Ga4AsP2Bi (P-42m)

Ga4AsP2Bi was built from Ga4As3Bi (Amm2) by rearranging the As and Bi atoms into a pattern of space group Ima2, then replacing 66.7% of the As by P in an ordered pattern.

Structure relaxed by r2SCAN in the program VASP. Also run on that structure: G0W0@r2SCAN (VASP). Relaxed separately: PBEsol (Quantum ESPRESSO).

Computing times, on virtual CPUs of a shared Intel Xeon server
Method | k-points | One run
r2SCAN (VASP) | 4×4×4 | not given
PBEsol (Quantum ESPRESSO) | 4×4×4 | 2.8 min on 4 CPUs
mBJ (VASP) | 4×4×4 | not given
HSE06 (VASP) | 3×3×3 | not given
HSEsol (VASP) | 3×3×3 | not given
G0W0@r2SCAN (VASP) | 3×3×3 | not given
evGW@r2SCAN (VASP) | 3×3×3 | not given
One run is the wall time to compute the 8-atom cell from scratch, at fixed geometry with those k-points, plus any analysis of its bands, orbitals and charges, which differs between methods. Semilocal runs correct the energies, forces and stresses of HSE06 (VASP) and HSEsol (VASP) for a coarse k-mesh, and a single run's time leaves them out.

The G0W0@r2SCAN gap is rough, as its basis and k-mesh aren't fully converged. Spin-orbit coupling is left out of the properties listed below, though the crystal holds Bi. The formation energy's elemental references include orthorhombic P.

The crystal is tetragonal, P-42m (No. 111), with a = 5.716 Å, c = 5.740 Å. Its sites are Ga 4n (0.239, 0.761, 0.230); P 2e (0, 1/2, 0); As 1c (0, 0, 1/2); Bi 1b (1/2, 1/2, 1/2).

Property | r2SCAN | G0W0@r2SCAN | PBEsol
Band gap (eV) | 0.19 | 0.55 | 0.00
Formation energy (eV/atom) | −0.286 | n/a | −0.183
Volume per atom (Å³) | 23.44 | n/a | 23.34

The r2SCAN gap is so narrow that the bands may be crossed or inverted. evGW@r2SCAN tends to overestimate gaps. The self-consistent evGW@r2SCAN in the program VASP gives a band gap of 0.61 eV. The tight-binding model GFN1-xTB disagrees on the volume per atom, giving 26.26 Å³.

At 0 K, SG4 in the program VASP finds no imaginary vibration at the zone centre. Its r2SCAN energy of mixing from Ga4As3Bi and Ga4P3Bi in the P-43m structure is +3 meV/atom.